LaPdNiZn (R3m)

LaPdNiZn was derived from LaPdCuZn (R3m) by replacing Cu by Ni.

Structure relaxed by r2SCAN in our DFT code. Also run on that structure: RPA@r2SCAN (VASP). Relaxed separately: the hybrid HSE06 (our DFT code) and PBEsol (our DFT code).

Computing times, on virtual CPUs of a shared AMD EPYC server
Method | k-points | One run
r2SCAN (our DFT code) | 10×10×10 | 52 s on 1 CPU
PBEsol (our DFT code) | 10×10×10 | 41 s on 1 CPU
MS2 (VASP) | 10×10×10 | not given
MS1 (VASP) | 10×10×10 | not given
HSE06 (our DFT code) | 8×8×8 | 55 s on 4 CPUs
RPA@r2SCAN (VASP) | n/a | not given
One run is the wall time to compute the 4-atom cell from scratch, at fixed geometry with those k-points, plus any analysis of its bands, orbitals and charges, which differs between methods. The RPA's time for a cell covers about twenty starts of its program, on the primitive cell and several k-meshes, which count as one run.

The properties listed below are for a state with no moment on Ni. The RPA's numerical error is about 5 meV per atom in a crystal with a clear gap and 15 in one without, or at times three times that, so it doesn't resolve smaller differences. Its formation energies count from magnetic elements whose own energies can be 0.1 to 0.2 eV per atom off. The Fermi velocity is from interpolated bands, which at times puts it 10 to 20% too low. HSE06 tends to make a metal's bands too wide and its moments too large, so a GGA is often nearer to measurement. The density of states is a broadened average over interpolated bands, and can be 20% or more from the value at the Fermi level itself.

The crystal is trigonal (R3m). Its primitive cell in extended XYZ format, in Å:
4
Lattice="4.2457 -2.6509 2.1426 1.5634 -5.2153 0 4.2457 -2.6509 -2.1426" pbc="T T T"
Ni 1.998 -2.09 0
Zn 5.101 -5.335 0
Pd 7.979 -8.346 0
La 10.035 -10.496 0

Property | r2SCAN | HSE06 | PBEsol | RPA@r2SCAN
Formation energy (eV/atom) | −0.541 | −0.608 | −0.512 | −0.509
Volume per atom (Å³) | 19.28 | 19.46 | 18.69 | n/a
Bulk modulus (GPa) | n/a | 81 | 88 | n/a
Density of states at E_F (states/eV per atom) | 0.47 | 0.40 | 0.49 | n/a
Shear modulus (GPa) | n/a | 29 | 32 | n/a
Debye temperature from elasticity (K) | n/a | 240 | 250 | n/a
Highest phonon at Γ (cm⁻¹) | 220 | 210 | 228 | n/a
Mean Fermi velocity (10⁵ m/s) | 4.6 | 5.0 | 4.4 | n/a

It has no band gap in r2SCAN. It has none in HSE06 either.

At 0 K, r2SCAN finds no imaginary vibration at the zone centre.